Relaxed structures: Fe2CrCSn

Biaxial strain was applied to Fe2CrCSn in the (001) plane. Positive strain is tensile. The atoms and the rest of the lattice relaxed, so that the only stress is the imposed one.

Fe2CrCSn (P4/mmm), spin-polarized, relaxed in rVV10 (our DFT code) (doubtful):
{"group": "P4/mmm", "cell": {"a": 3.922, "c": 3.93}, "sites": [["C", "1b", 0, 0, 0.5], ["Cr", "1a", 0, 0, 0], ["Fe", "2e", 0, 0.5, 0.5], ["Sn", "1c", 0.5, 0.5, 0]]}

Fe2CrCSn (P4/mmm), -2% biaxial strain in the (001) plane, spin-polarized, relaxed in PBEsol (VASP) (doubtful):
{"group": "P4/mmm", "cell": {"a": 3.758, "c": 3.91}, "sites": [["C", "1b", 0, 0, 0.5], ["Cr", "1a", 0, 0, 0], ["Fe", "2e", 0, 0.5, 0.5], ["Sn", "1c", 0.5, 0.5, 0]]}

Fe2CrCSn (P4/mmm), -2% biaxial strain in the (001) plane, spin-polarized, relaxed in rVV10 (our DFT code) (doubtful):
{"group": "P4/mmm", "cell": {"a": 3.843, "c": 3.971}, "sites": [["C", "1b", 0, 0, 0.5], ["Cr", "1a", 0, 0, 0], ["Fe", "2e", 0, 0.5, 0.5], ["Sn", "1c", 0.5, 0.5, 0]]}

Fe2CrCSn (P4/mmm), -2% biaxial strain in the (001) plane, spin-polarized, relaxed in r2SCAN (our DFT code) (doubtful):
{"group": "P4/mmm", "cell": {"a": 3.825, "c": 4.092}, "sites": [["C", "1b", 0, 0, 0.5], ["Cr", "1a", 0, 0, 0], ["Fe", "2e", 0, 0.5, 0.5], ["Sn", "1c", 0.5, 0.5, 0]]}

Fe2CrCSn (P4/mmm), -1% biaxial strain in the (001) plane, spin-polarized, relaxed in PBEsol (VASP) (doubtful):
{"group": "P4/mmm", "cell": {"a": 3.796, "c": 3.89}, "sites": [["C", "1b", 0, 0, 0.5], ["Cr", "1a", 0, 0, 0], ["Fe", "2e", 0, 0.5, 0.5], ["Sn", "1c", 0.5, 0.5, 0]]}

Fe2CrCSn (P4/mmm), -1% biaxial strain in the (001) plane, spin-polarized, relaxed in rVV10 (our DFT code) (doubtful):
{"group": "P4/mmm", "cell": {"a": 3.882, "c": 3.95}, "sites": [["C", "1b", 0, 0, 0.5], ["Cr", "1a", 0, 0, 0], ["Fe", "2e", 0, 0.5, 0.5], ["Sn", "1c", 0.5, 0.5, 0]]}

Fe2CrCSn (P4/mmm), -1% biaxial strain in the (001) plane, spin-polarized, relaxed in r2SCAN (our DFT code) (doubtful):
{"group": "P4/mmm", "cell": {"a": 3.864, "c": 4.075}, "sites": [["C", "1b", 0, 0, 0.5], ["Cr", "1a", 0, 0, 0], ["Fe", "2e", 0, 0.5, 0.5], ["Sn", "1c", 0.5, 0.5, 0]]}

Fe2CrCSn (P4/mmm), +1% biaxial strain in the (001) plane, spin-polarized, relaxed in PBEsol (VASP) (doubtful):
{"group": "P4/mmm", "cell": {"a": 3.873, "c": 3.855}, "sites": [["C", "1b", 0, 0, 0.5], ["Cr", "1a", 0, 0, 0], ["Fe", "2e", 0, 0.5, 0.5], ["Sn", "1c", 0.5, 0.5, 0]]}

Fe2CrCSn (P4/mmm), +1% biaxial strain in the (001) plane, spin-polarized, relaxed in rVV10 (our DFT code):
{"group": "P4/mmm", "cell": {"a": 3.961, "c": 3.911}, "sites": [["C", "1b", 0, 0, 0.5], ["Cr", "1a", 0, 0, 0], ["Fe", "2e", 0, 0.5, 0.5], ["Sn", "1c", 0.5, 0.5, 0]]}

Fe2CrCSn (P4/mmm), +1% biaxial strain in the (001) plane, spin-polarized, relaxed in r2SCAN (our DFT code) (doubtful):
{"group": "P4/mmm", "cell": {"a": 3.942, "c": 4.049}, "sites": [["C", "1b", 0, 0, 0.5], ["Cr", "1a", 0, 0, 0], ["Fe", "2e", 0, 0.5, 0.5], ["Sn", "1c", 0.5, 0.5, 0]]}

Fe2CrCSn (P4/mmm), +2% biaxial strain in the (001) plane, spin-polarized, relaxed in PBEsol (VASP) (doubtful):
{"group": "P4/mmm", "cell": {"a": 3.911, "c": 3.838}, "sites": [["C", "1b", 0, 0, 0.5], ["Cr", "1a", 0, 0, 0], ["Fe", "2e", 0, 0.5, 0.5], ["Sn", "1c", 0.5, 0.5, 0]]}

Fe2CrCSn (P4/mmm), +2% biaxial strain in the (001) plane, spin-polarized, relaxed in rVV10 (our DFT code):
{"group": "P4/mmm", "cell": {"a": 4.0, "c": 3.893}, "sites": [["C", "1b", 0, 0, 0.5], ["Cr", "1a", 0, 0, 0], ["Fe", "2e", 0, 0.5, 0.5], ["Sn", "1c", 0.5, 0.5, 0]]}

Fe2CrCSn (P4/mmm), +2% biaxial strain in the (001) plane, spin-polarized, relaxed in r2SCAN (our DFT code) (doubtful):
{"group": "P4/mmm", "cell": {"a": 3.981, "c": 4.039}, "sites": [["C", "1b", 0, 0, 0.5], ["Cr", "1a", 0, 0, 0], ["Fe", "2e", 0, 0.5, 0.5], ["Sn", "1c", 0.5, 0.5, 0]]}

Fe2CrCSn (P4/mmm), +2% biaxial strain in the (001) plane, other dimensions held, spin-polarized, relaxed in PBEsol (VASP) (doubtful):
{"group": "P4/mmm", "cell": {"a": 3.911, "c": 3.872}, "sites": [["C", "1b", 0, 0, 0.5], ["Cr", "1a", 0, 0, 0], ["Fe", "2e", 0, 0.5, 0.5], ["Sn", "1c", 0.5, 0.5, 0]]}

Fe2CrCSn (P4/mmm), +2% biaxial strain in the (001) plane, other dimensions held, spin-polarized, relaxed in rVV10 (our DFT code):
{"group": "P4/mmm", "cell": {"a": 4.0, "c": 3.93}, "sites": [["C", "1b", 0, 0, 0.5], ["Cr", "1a", 0, 0, 0], ["Fe", "2e", 0, 0.5, 0.5], ["Sn", "1c", 0.5, 0.5, 0]]}

Fe2CrCSn (P4/mmm), +2% biaxial strain in the (001) plane, other dimensions held, spin-polarized, relaxed in r2SCAN (our DFT code) (doubtful):
{"group": "P4/mmm", "cell": {"a": 3.981, "c": 4.06}, "sites": [["C", "1b", 0, 0, 0.5], ["Cr", "1a", 0, 0, 0], ["Fe", "2e", 0, 0.5, 0.5], ["Sn", "1c", 0.5, 0.5, 0]]}
